Ti6GaPb (P-6m2)

The starting structure is that of Ti3Ga (P6_3/mmc), with half of the Ga replaced by Pb in one ordered arrangement.

The DFT code relaxed the cell in PBE, with the DFT code's soft PAW datasets, plane waves to 420 eV, Gaussian smearing of 0.1 eV. A copy was also relaxed with the machine-learned potential PET-OMat-S and r2SCAN.

Computing times, on virtual CPUs of a shared Intel Xeon (Granite Rapids) server
Method | k-points | One run
PBE | 8×8×8 | 1.7 min on 1 CPU
r2SCAN | 8×8×8 | 61 s on 1 CPU
PET-OMat-S | n/a | under 1 s on 1 CPU
One run is the wall time to compute the 8-atom cell from scratch, at fixed geometry with those k-points, plus any analysis of its bands, orbitals and charges, which differs between methods.

The density of states is a broadened average over interpolated bands, and can be 20% or more from the value at the Fermi level itself. The orbitals' densities at the program's own Fermi level add up to more than the PBE density of states. Two such values in three are over 10% too low, and some by half.

The crystal is hexagonal (P-6m2). Its primitive cell in POSCAR format:
Ti6GaPb
1.0
2.9277 5.0709 0
2.9277 -5.0709 0
0 0 -4.7406
Ti Ga Pb
6 1 1
Direct
0.1632 0.3265 0.5
0.8316 0.1684 0
0.8316 0.6632 0
0.1632 0.8368 0.5
0.6735 0.8368 0.5
0.3368 0.1684 0
0.6667 0.3333 0.5
0.3333 0.6667 0

Property | Method and value
Formation energy (eV/atom) | PBE gives −0.166, PET-OMat-S gives −0.167, r2SCAN gives −0.214
Volume per atom (Å³) | PBE gives 17.59, PET-OMat-S gives 17.59, r2SCAN gives 17.36
Bulk modulus (GPa) | PBE gives 113, PET-OMat-S gives 112
Density of states at E_F (states/eV per atom) | PBE gives 0.87, r2SCAN gives 0.72
Shear modulus (GPa) | PBE gives 21, PET-OMat-S gives 35
Highest phonon at Γ (cm⁻¹) | PBE gives 267, PET-OMat-S gives 264

It has no band gap in PBE, and the states at the Fermi level are mainly Ti d.

At 0 K, PBE finds no imaginary vibration at the zone centre.